Hexagonal Sm3Co2B6 from first principles

The starting structure is that of Gd3Mn2C6 (P63/m), with Gd replaced by Sm, Mn replaced by Co, and C replaced by B.

VASP relaxed the atoms and the lattice in PBE, with PBE PAW potentials (B, Co, Sm_3), a 520 eV cutoff, Gaussian smearing of 0.1 eV and 4×4×5 k-points along the computed cell's own vectors. The spins are collinear and spin–orbit coupling is left out, so no moment has an orbital part. An atom's moment is the part within a sphere round it, so the atoms' moments needn't add up to the cell's. In a test, a search of spin orders like the one below ended with antiparallel spins for three in four known antiferromagnets, and with parallel ones for seven in eight ferromagnets.

Computing times, on virtual CPUs of a shared Intel Xeon server
Method | k-points | Work | Runs | Total CPU time
PBE (VASP) | 4×4×5 | 1 cell of 22 atoms, relaxed | 4 | 55 min
A total includes any relaxation, mostly from another method's geometry, and further runs for band edges, spin states, other properties or references, whose cells and meshes can differ.

The 4f electrons of Sm are frozen in the core, as in Sm³⁺, so no computed moment includes theirs. By Hund's rules the free ion has 0.71 μB, from spin and orbit together, and a crystal's field can lower that. The PBE formation energy is against the pure elements, each relaxed by the same method, and has no fitted corrections. In a test on known compounds, such values lay typically 0.05 eV per atom from measured enthalpies, and over 0.18 in one case of ten. It doesn't show whether the crystal is stable against other compounds.

The crystal is hexagonal (P63/m). Its 22-atom cell in POSCAR format:
Sm3Co2B6
1.0
8.4593 0 0
-4.2297 7.326 0
0 0 5.1349
B Co Sm
12 4 6
Direct
0.7905 0.8336 0.25
0.9569 0.7905 0.75
0.8336 0.0431 0.75
0.1664 0.9569 0.25
0.0431 0.2095 0.25
0.2095 0.1664 0.75
0.5707 0.7076 0.25
0.8631 0.5707 0.75
0.7076 0.1369 0.75
0.2924 0.8631 0.25
0.4293 0.2924 0.75
0.1369 0.4293 0.25
0 0 0
0 0 0.5
0.3333 0.6667 0.25
0.6667 0.3333 0.75
0.6823 0.0693 0.25
0.613 0.6823 0.75
0.0693 0.387 0.75
0.9307 0.613 0.25
0.387 0.3177 0.25
0.3177 0.9307 0.75

Spin moments in μB, without the 4f electrons of Sm, in the same order of atoms:
PBE: 0.00 0.00 0.00 0.00 0.00 0.00 0.00 0.00 0.00 0.00 0.00 0.00 0.42 0.42 0.09 0.09 0.01 0.01 0.01 0.01 0.01 0.01

Net spin moment of the 22-atom cell, without the 4f electrons of Sm: PBE gives 1.19 μB
Formation energy: PBE gives −0.232 eV/atom
Volume: PBE gives 14.46 Å³ per atom

In PBE the state given has parallel spins, and no gap or one of under 0.1 eV. Its spins started with sizes of 2.5 μB on Co. The crystal was first relaxed from a start with parallel spins, and one other pattern of signs was then tried at that geometry. The first state is the one given. The other had no atom with a moment of 0.1 μB or more, with a net moment of 0.00 μB for this cell, and lay 15 meV per atom of Co above it. An order that wasn't tried may lie lower. The relaxation kept the symmetry of the atoms and their starting spins. Any distortions of under 0.02 Å were then averaged out.